Crystal record: VNb2TaC4 (Pmmm)

VNb2TaC4 was derived from TiNb2TaC4 (Pmmm; itself made from TaC by substitution) by replacing Ti by V.

How was it computed?
r2SCAN: meta-GGA DFT (our DFT code), gave the structure
HSE06: hybrid DFT (our DFT code), at the r2SCAN geometry
PBEsol: plane-wave DFT (our DFT code), relaxed for itself

Computing times, on virtual CPUs of a shared AMD EPYC server
Method | k-points | One run
r2SCAN (our DFT code) | 12×8×6 | 63 s on 1 CPU
PBEsol (our DFT code) | 12×8×6 | 43 s on 1 CPU
r2SCAN+D3(BJ)-ATM (our DFT code) | 12×8×6 | 39 s on 1 CPU
r2SCAN-L (VASP) | 12×8×6 | not given
HSE06 (our DFT code) | 10×7×5 | 54 s on 4 CPUs
One run is the wall time to compute the 8-atom cell from scratch, at fixed geometry with those k-points, plus any analysis of its bands, orbitals and charges, which differs between methods.

The formation energy's elemental references include diamond-cubic C. HSE06 tends to make a metal's bands too wide and its moments too large, so a GGA is often nearer to measurement. The density of states is a broadened average over interpolated bands, and can be 20% or more from the value at the Fermi level itself.

What does the calculation predict?
Formation energy (eV/atom): r2SCAN gives −0.641, PBEsol gives −0.579
Volume per atom (Å³): r2SCAN gives 10.72, PBEsol gives 10.51
Bulk modulus (GPa): PBEsol gives 321
Density of states at E_F (states/eV per atom): r2SCAN gives 0.40, HSE06 gives 0.32, PBEsol gives 0.41
Shear modulus (GPa): PBEsol gives 219
Debye temperature from elasticity (K): PBEsol gives 734

It has no band gap in r2SCAN, and the states at the Fermi level are mainly V d and Nb d. It has none in HSE06 either. The machine-learned potential PET-MAD-S 1.6 disagrees on the shear modulus, giving 159 GPa.

What is known of its stability?
At 0 K, PBEsol finds an imaginary vibration in a supercell of 192 atoms, which may only come from too few k-points.

Where are the atoms?
data_VNb2TaC4
_symmetry_space_group_name_H-M 'Pmmm'
_symmetry_Int_Tables_number 47
_cell_length_a 3.127
_cell_length_b 4.404
_cell_length_c 6.229
_cell_angle_alpha 90
_cell_angle_beta 90
_cell_angle_gamma 90
loop_
_atom_site_label
_atom_site_fract_x
_atom_site_fract_y
_atom_site_fract_z
C1 0 0.5 0.2552
C2 0.5 0 0
C3 0.5 0 0.5
V1 0.5 0.5 0.5
Nb1 0 0 0.2583
Ta1 0.5 0.5 0